Computed properties of La3Au3Bi2AsH3 (R3)

La3Au3Bi2AsH3 was built from LaAuAsH (P3m1) by replacing 66.7% of the As by P in an ordered pattern, then replacing P by Bi.

Structure relaxed by r2SCAN in the program VASP. Also run on that structure: the hybrid HSE06 (VASP). Relaxed separately: PBEsol (VASP) and the machine-learned potential PET-MAD-S 1.6.

Computing times, on virtual CPUs of a shared AMD EPYC server
Method | k-points | One run
r2SCAN (VASP) | 4×4×4 | 2.7 min on 4 CPUs
PBEsol (VASP) | 4×4×4 | 4.5 min on 1 CPU
SCAN (VASP) | 4×4×4 | 4.6 min on 6 CPUs
TASK (VASP) | 4×4×4 | 7.9 min on 1 CPU
HSEsol (VASP) | 3×3×3 | 9.4 min on 16 CPUs
HSE06 (VASP) | 3×3×3 | 9 min on 16 CPUs
PET-MAD-S 1.6 | n/a | under 1 s on 1 CPU
One run is the wall time to compute the 12-atom cell from scratch, at fixed geometry with those k-points, plus any analysis of its bands, orbitals and charges, which differs between methods. Semilocal runs correct the energies, forces and stresses of HSEsol (VASP) and HSE06 (VASP) for a coarse k-mesh, and a single run's time leaves them out.

Spin-orbit coupling is left out of the properties listed below, though the crystal holds Bi. The HSE06 k-mesh is coarse, which can put its gap about 0.05 eV off.

Trigonal, R3 (No. 146, hexagonal axes), with a = 7.914 Å, c = 13.974 Å
H 9b (0.3307, 0.3275, 0.0203)
Bi 3a (0, 0, 0.5275), 3a (0, 0, 0.8684)
As 3a (0, 0, 0.2126)
La 9b (0.0114, 0.3542, 0.0092)
Au 9b (0.3023, 0.2945, 0.1433)

At 0 K, PBEsol finds no imaginary vibration at the zone centre.

Property | Method and value
Band gap (eV) | r2SCAN gives 0.66, HSE06 gives 0.81, PBEsol gives 0.40
Formation energy (eV/atom) | r2SCAN gives −0.784, PBEsol gives −0.713, PET-MAD-S 1.6 gives −0.732
Volume per atom (Å³) | r2SCAN gives 21.06, PBEsol gives 20.15, PET-MAD-S 1.6 gives 21.21
Bulk modulus (GPa) | r2SCAN gives 71, PBEsol gives 76, PET-MAD-S 1.6 gives 59
Harmonic-mean electron mass (m_e) | PBEsol gives 1.012
Harmonic-mean hole mass (m_e) | r2SCAN gives 0.22, HSE06 gives 0.20, PBEsol gives 0.19

In r2SCAN the gap is indirect. TASK in the program VASP disagrees on the harmonic-mean electron mass, giving 0.606 m_e. PBEsol in the program GPAW has no result, as it didn't converge within the allowed steps. LDA in the program GPAW has no result, as it didn't converge within the allowed steps.